Relaxed structures: Y2ScNb

In Y2ScNb, every Y atom was replaced by La, Gd or Lu. Each began in the structure of Y2ScNb, and the atoms and the lattice relaxed within its symmetry.

Lu2ScNb (Pmm2), held on the lattice of Y2ScNb, relaxed in LDA (VASP):
{"group": "Pmm2", "cell": {"a": 3.211, "b": 5.132, "c": 5.755}, "sites": [["Lu", "1b", 0, 0.5, 0.6822], ["Lu", "1d", 0.5, 0.5, 0.1633], ["Nb", "1a", 0, 0, 0.0078], ["Sc", "1c", 0.5, 0, 0.4801]]}
